Relaxed structures: Cd5Zn3S7Se

In Cd5Zn3S7Se, every Cd atom was replaced by Mg, Sn, Hg or Pb. Each began in the structure of Cd5Zn3S7Se, and the atoms and the lattice relaxed within its symmetry.

Sn5Zn3S7Se (P3m1), held on the lattice of Cd5Zn3S7Se, relaxed in PBE (VASP):
{"group": "P3m1", "cell": {"a": 4.076, "c": 26.978}, "sites": [["S", "1a", 0, 0, 0.1924], ["S", "1a", 0, 0, 0.4703], ["S", "1a", 0, 0, 0.7567], ["S", "1c", "2/3", "1/3", 0.1037], ["S", "1c", "2/3", "1/3", 0.3267], ["S", "1c", "2/3", "1/3", 0.6096], ["S", "1c", "2/3", "1/3", 0.8521], ["Se", "1a", 0, 0, 0.947], ["Sn", "1a", 0, 0, 0.371], ["Sn", "1a", 0, 0, 0.6551], ["Sn", "1c", "2/3", "1/3", 0.2291], ["Sn", "1c", "2/3", "1/3", 0.5125], ["Sn", "1c", "2/3", "1/3", 0.9985], ["Zn", "1a", 0, 0, 0.1067], ["Zn", "1a", 0, 0, 0.8555], ["Zn", "1c", "2/3", "1/3", 0.7671]]}
